TaNb4Mo3C8 (P3m1)

This crystal was derived from TaNb4Mo3N8 (P3m1; itself made from NbN by substitution) by replacing N by C.

The geometry is from PBE (VASP, 520 eV cutoff) under symmetry constraints. Values from the machine-learned potential PET-MAD-S 1.6 follow a separate relaxation.

Computing times, on virtual CPUs of a shared server
Method | k-points | One run
PBE (VASP) | 13×13×2 | 3.2 min on 8 CPUs
PET-MAD-S 1.6 | n/a | under 1 s on 1 CPU
One run is the wall time to compute the 16-atom cell from scratch, at fixed geometry with those k-points, plus any analysis of its bands, orbitals and charges, which differs between methods.

The density of states is a broadened average over interpolated bands, and can be 20% or more from the value at the Fermi level itself. The formation energy's elemental references include diamond-cubic C.

The crystal is trigonal (P3m1). Its primitive cell in fractional coordinates:
a, b, c = 3, 3, 22.89 Å; α, β, γ = 90°, 90°, 120°
C 0.6667 0.3333 0.9973
C 0.6667 0.3333 0.1244
C 0.6667 0.3333 0.2507
C 0.6667 0.3333 0.3776
C 0.6667 0.3333 0.5062
C 0.6667 0.3333 0.6267
C 0.6667 0.3333 0.7483
C 0.6667 0.3333 0.8689
Nb 0 0 0.0612
Nb 0 0 0.1876
Nb 0 0 0.3139
Nb 0 0 0.4399
Mo 0 0 0.5649
Mo 0 0 0.6874
Mo 0 0 0.81
Ta 0 0 0.935

At 0 K, PET-MAD-S 1.6 finds no imaginary vibration in a supercell of 64 atoms.

Method | Formation energy (eV/atom) | Volume per atom (Å³) | Bulk modulus (GPa) | Density of states within 0.4 eV of E_F (states/eV per atom)
PBE | −0.187 | 11.15 | n/a | 0.57
PET-MAD-S 1.6 | −0.280 | 11.14 | 242 | n/a

It has no band gap in PBE.